Relaxed structures: TiInSn

In TiInSn, a fraction x of the In atoms was replaced by Tl. Every composition used one cell of 12 atoms with 4 of these sites, and the atoms and the lattice relaxed.

TiInSn (P21/m), relaxed in r2SCAN (VASP):
{"group": "P2_1/m", "cell": {"a": 4.08, "b": 4.1, "c": 7.711, "beta": 105.28}, "sites": [["In", "2e", 0.2464, 0.75, 0.4931], ["Sn", "2e", 0.4279, 0.25, 0.8557], ["Ti", "2e", 0.0882, 0.25, 0.1766]]}

TiInSn (P21/m), relaxed in PBEsol (VASP):
{"group": "P2_1/m", "cell": {"a": 4.03, "b": 4.077, "c": 7.647, "beta": 105.22}, "sites": [["In", "2e", 0.2469, 0.75, 0.4941], ["Sn", "2e", 0.4276, 0.25, 0.8555], ["Ti", "2e", 0.089, 0.25, 0.178]]}

Ti4TlIn3Sn4 (Cm), relaxed in PBEsol (VASP):
{"group": "Cm", "cell": {"a": 8.082, "b": 8.177, "c": 7.681, "beta": 105.2}, "sites": [["In", "2a", 0.0017, 0.5, 0.5064], ["In", "4b", 0.2482, 0.25, 0.4927], ["Sn", "2a", 0.3385, 0.5, 0.8571], ["Sn", "2a", 0.3397, 0, 0.8566], ["Sn", "4b", 0.411, 0.2499, 0.1439], ["Ti", "2a", 0.168, 0.5, 0.1759], ["Ti", "2a", 0.1699, 0, 0.1762], ["Ti", "4b", 0.0808, 0.2507, 0.8234], ["Tl", "2a", 0.002, 0, 0.5076]]}

Ti2TlInSn2 (Pm), relaxed in r2SCAN (VASP):
{"group": "Pm", "cell": {"a": 4.104, "b": 4.116, "c": 7.805, "beta": 105.17}, "sites": [["In", "1b", 0.2437, 0.5, 0.4879], ["Sn", "1a", 0.4295, 0, 0.8588], ["Sn", "1b", 0.5715, 0.5, 0.1431], ["Ti", "1a", 0.0858, 0, 0.172], ["Ti", "1b", 0.9136, 0.5, 0.827], ["Tl", "1a", 0.7559, 0, 0.5113]]}

Ti2TlInSn2 (Pm), relaxed in PBEsol (VASP):
{"group": "Pm", "cell": {"a": 4.053, "b": 4.098, "c": 7.72, "beta": 105.16}, "sites": [["In", "1b", 0.2452, 0.5, 0.4906], ["Sn", "1a", 0.4288, 0, 0.8582], ["Sn", "1b", 0.572, 0.5, 0.1433], ["Ti", "1a", 0.0871, 0, 0.1739], ["Ti", "1b", 0.9124, 0.5, 0.8251], ["Tl", "1a", 0.7545, 0, 0.5088]]}

Ti4Tl3InSn4 (Cm), relaxed in PBEsol (VASP):
{"group": "Cm", "cell": {"a": 8.155, "b": 8.22, "c": 7.753, "beta": 105.18}, "sites": [["In", "2a", 0.499, 0, 0.4886], ["Sn", "2a", 0.1603, 0.5, 0.1422], ["Sn", "2a", 0.1613, 0, 0.1425], ["Sn", "4b", 0.0896, 0.2495, 0.8585], ["Ti", "2a", 0.3308, 0.5, 0.8283], ["Ti", "2a", 0.3337, 0, 0.829], ["Ti", "4b", 0.4179, 0.2489, 0.1709], ["Tl", "2a", 0.4941, 0.5, 0.4863], ["Tl", "4b", 0.2529, 0.2479, 0.5122]]}

TiTlSn (P21/m), relaxed in r2SCAN (VASP):
{"group": "P2_1/m", "cell": {"a": 4.778, "b": 3.11, "c": 10.127, "beta": 103.61}, "sites": [["Sn", "2e", 0.427, 0.25, 0.8554], ["Ti", "2e", 0.0588, 0.25, 0.1162], ["Tl", "2e", 0.2019, 0.75, 0.4042]]}

TiTlSn (P21/m), relaxed in PBEsol (VASP):
{"group": "P2_1/m", "cell": {"a": 4.723, "b": 3.102, "c": 9.846, "beta": 103.77}, "sites": [["Sn", "2e", 0.4248, 0.75, 0.8524], ["Ti", "2e", 0.0602, 0.75, 0.1176], ["Tl", "2e", 0.2031, 0.25, 0.4062]]}
